Relaxed structures: ZnSnO3

In ZnSnO3, every Sn atom was replaced by Si, Ge or Pb. Each began in the structure of ZnSnO3, and the atoms and the lattice relaxed within its symmetry.

ZnSiO3 (R32), relaxed in r2SCAN:
{"group": "R32", "cell": {"a": 4.901, "c": 12.745}, "sites": [["O", "9d", 0, 0.6398, 0], ["O", "9e", 0, 0.2689, 0.5], ["Si", "6c", 0, 0, 0.3993], ["Zn", "6c", 0, 0, 0.1123]]}

ZnSiO3 (R32), relaxed in r2SCAN+rVV10:
{"group": "R32", "cell": {"a": 4.891, "c": 12.715}, "sites": [["O", "9d", 0, 0.6404, 0], ["O", "9e", 0, 0.2692, 0.5], ["Si", "6c", 0, 0, 0.3993], ["Zn", "6c", 0, 0, 0.1121]]}

ZnGeO3 (R32), held on the lattice of ZnSnO3, relaxed in r2SCAN:
{"group": "R32", "cell": {"a": 5.264, "c": 14.217}, "sites": [["Ge", "6c", 0, 0, 0.3962], ["O", "9d", 0, 0.6428, 0], ["O", "9e", 0, 0.2737, 0.5], ["Zn", "6c", 0, 0, 0.1276]]}

ZnGeO3 (R32), held on the lattice of ZnSnO3, relaxed in PBEsol:
{"group": "R32", "cell": {"a": 5.27, "c": 14.207}, "sites": [["Ge", "6c", 0, 0, 0.3967], ["O", "9d", 0, 0.6498, 0], ["O", "9e", 0, 0.275, 0.5], ["Zn", "6c", 0, 0, 0.1238]]}

ZnGeO3 (R32), held on the lattice of ZnSnO3, relaxed in r2SCAN+rVV10:
{"group": "R32", "cell": {"a": 5.251, "c": 14.159}, "sites": [["Ge", "6c", 0, 0, 0.3969], ["O", "9d", 0, 0.6472, 0], ["O", "9e", 0, 0.2742, 0.5], ["Zn", "6c", 0, 0, 0.1234]]}
